Relaxed structures: In2NP

Films of In2NP with (11-20) faces were cut to different thicknesses. Each has the bulk's composition, and bare surfaces. Indices refer to the conventional cell of the ordered crystal (P3m1). The in-plane lattice was held at the bulk's, and all atoms relaxed.

In2NP (P3m1), relaxed in WC (SIESTA):
{"group": "P3m1", "cell": {"a": 3.847, "c": 6.422}, "sites": [["In", "1a", 0, 0, 0.0374], ["In", "1c", "2/3", "1/3", 0.4675], ["N", "1a", 0, 0, 0.3774], ["P", "1c", "2/3", "1/3", 0.8676]]}

The (11-20) surface of In2NP (P3m1), 3.9 Å film, relaxed in WC (SIESTA):
8
Lattice="6.4221 0 0 0 6.6631 0 0 0 14.9416" pbc="T T F"
P 0.886 5.425 5.954
N 4.182 3.464 6.97
In 3.151 5.27 7.015
In 6.23 3.609 7.303
In 6.23 0.278 7.639
In 3.151 1.939 7.927
N 4.182 0.132 7.972
P 0.886 2.094 8.987

The (11-20) surface of In2NP (P3m1), 5.8 Å film, relaxed in WC (SIESTA):
12
Lattice="6.4221 0 0 0 6.6631 0 0 0 16.8832" pbc="T T F"
P 0.816 5.796 6.086
N 4.107 3.35 6.708
In 6.184 3.606 6.691
In 3.149 5.219 6.879
In 3.542 2.111 8.442
P 0.923 2.165 8.442
In 6.304 6.502 8.442
N 4.067 6.584 8.442
In 3.149 5.219 10.004
N 4.107 3.35 10.175
In 6.184 3.606 10.192
P 0.816 5.796 10.797

The (11-20) surface of In2NP (P3m1), 7.8 Å film, relaxed in WC (SIESTA):
16
Lattice="6.4221 0 0 0 6.6631 0 0 0 18.8248" pbc="T T F"
P 0.823 5.722 5.935
In 6.187 3.647 6.837
N 4.112 3.435 6.935
In 3.054 5.258 7.03
In 6.258 6.571 8.177
N 4.066 6.615 8.424
In 3.509 2.115 8.501
P 0.892 2.173 8.535
In 3.509 5.447 10.324
P 0.892 5.504 10.29
N 4.066 3.283 10.401
In 6.258 3.239 10.648
In 3.054 1.926 11.795
N 4.112 0.104 11.89
In 6.187 0.315 11.987
P 0.823 2.391 12.89
